Relaxed structures: TiNb3CN3

Biaxial strain was applied to TiNb3CN3 in the (10-10) plane. Positive strain is tensile. The atoms and the rest of the lattice relaxed, so that the only stress is the imposed one.

TiNb3CN3 (R3m), -1.5% biaxial strain in the (10-10) plane, relaxed in r2SCAN (VASP):
{"group": "Cm", "cell": {"a": 5.447, "b": 3.062, "c": 10.175, "beta": 100.58}, "sites": [["C", "2a", 0.2499, 0.5, 0.2524], ["N", "2a", 0.0019, 0.5, 0.5088], ["N", "2a", 0.2483, 0, 0.7394], ["N", "2a", 0.4977, 0.5, 0.9951], ["Nb", "2a", 0.1214, 0.5, 0.864], ["Nb", "2a", 0.1224, 0, 0.3727], ["Nb", "2a", 0.3779, 0, 0.1339], ["Ti", "2a", 0.3805, 0.5, 0.6337]]}

TiNb3CN3 (R3m), -1.5% biaxial strain in the (10-10) plane, relaxed in PBEsol (VASP):
{"group": "Cm", "cell": {"a": 5.402, "b": 3.037, "c": 10.098, "beta": 100.68}, "sites": [["C", "2a", 0.2501, 0, 0.7477], ["N", "2a", 0.0019, 0, 0.0047], ["N", "2a", 0.2517, 0.5, 0.2596], ["N", "2a", 0.4977, 0, 0.4908], ["Nb", "2a", 0.1236, 0.5, 0.8697], ["Nb", "2a", 0.3762, 0.5, 0.6245], ["Nb", "2a", 0.3775, 0, 0.1341], ["Ti", "2a", 0.1212, 0, 0.3688]]}

TiNb3CN3 (R3m), -3% biaxial strain in the (10-10) plane, relaxed in r2SCAN (VASP):
{"group": "Cm", "cell": {"a": 5.514, "b": 3.015, "c": 10.04, "beta": 101.21}, "sites": [["C", "2a", 0.2489, 0.5, 0.2524], ["N", "2a", 0.001, 0.5, 0.5092], ["N", "2a", 0.2502, 0, 0.7396], ["N", "2a", 0.4971, 0.5, 0.995], ["Nb", "2a", 0.121, 0, 0.3733], ["Nb", "2a", 0.1216, 0.5, 0.8642], ["Nb", "2a", 0.3774, 0, 0.1331], ["Ti", "2a", 0.3827, 0.5, 0.6333]]}

TiNb3CN3 (R3m), -3% biaxial strain in the (10-10) plane, relaxed in PBEsol (VASP):
{"group": "Cm", "cell": {"a": 5.469, "b": 2.991, "c": 9.969, "beta": 101.43}, "sites": [["C", "2a", 0.2491, 0.5, 0.2523], ["N", "2a", 0.0016, 0.5, 0.5096], ["N", "2a", 0.2499, 0, 0.7405], ["N", "2a", 0.4979, 0.5, 0.9952], ["Nb", "2a", 0.1233, 0, 0.3763], ["Nb", "2a", 0.1237, 0.5, 0.8663], ["Nb", "2a", 0.375, 0, 0.1293], ["Ti", "2a", 0.3796, 0.5, 0.6305]]}

TiNb3CN3 (R3m), -4.5% biaxial strain in the (10-10) plane, relaxed in r2SCAN (VASP):
{"group": "Cm", "cell": {"a": 5.592, "b": 2.969, "c": 9.909, "beta": 101.94}, "sites": [["C", "2a", 0.2479, 0.5, 0.2523], ["N", "2a", 0.0002, 0.5, 0.5095], ["N", "2a", 0.2522, 0, 0.7397], ["N", "2a", 0.4965, 0.5, 0.9949], ["Nb", "2a", 0.12, 0, 0.374], ["Nb", "2a", 0.1221, 0.5, 0.8645], ["Nb", "2a", 0.3763, 0, 0.1322], ["Ti", "2a", 0.3847, 0.5, 0.6329]]}

TiNb3CN3 (R3m), -4.5% biaxial strain in the (10-10) plane, relaxed in PBEsol (VASP):
{"group": "Cm", "cell": {"a": 5.548, "b": 2.945, "c": 9.843, "beta": 102.27}, "sites": [["C", "2a", 0.2518, 0, 0.7478], ["N", "2a", 0.0024, 0, 0.005], ["N", "2a", 0.2483, 0.5, 0.2593], ["N", "2a", 0.499, 0, 0.49], ["Nb", "2a", 0.1268, 0.5, 0.8716], ["Nb", "2a", 0.3747, 0, 0.1333], ["Nb", "2a", 0.3769, 0.5, 0.6228], ["Ti", "2a", 0.1202, 0, 0.3701]]}

TiNb3CN3 (R3m), -4.5% biaxial strain in the (10-10) plane, other dimensions held, relaxed in r2SCAN (VASP):
{"group": "Cm", "cell": {"a": 5.384, "b": 2.969, "c": 9.862, "beta": 100.49}, "sites": [["C", "2a", 0.2496, 0.5, 0.2525], ["N", "2a", 0.0015, 0.5, 0.5101], ["N", "2a", 0.2489, 0, 0.7389], ["N", "2a", 0.4976, 0.5, 0.9953], ["Nb", "2a", 0.1212, 0, 0.3749], ["Nb", "2a", 0.1213, 0.5, 0.8648], ["Nb", "2a", 0.3785, 0, 0.1315], ["Ti", "2a", 0.3814, 0.5, 0.6319]]}

TiNb3CN3 (R3m), -4.5% biaxial strain in the (10-10) plane, other dimensions held, relaxed in PBEsol (VASP):
{"group": "Cm", "cell": {"a": 5.34, "b": 2.945, "c": 9.785, "beta": 100.48}, "sites": [["C", "2a", 0.2504, 0, 0.7475], ["N", "2a", 0.0018, 0, 0.0047], ["N", "2a", 0.251, 0.5, 0.2602], ["N", "2a", 0.4982, 0, 0.4895], ["Nb", "2a", 0.1237, 0.5, 0.872], ["Nb", "2a", 0.3767, 0, 0.1334], ["Nb", "2a", 0.3769, 0.5, 0.6222], ["Ti", "2a", 0.1214, 0, 0.3706]]}
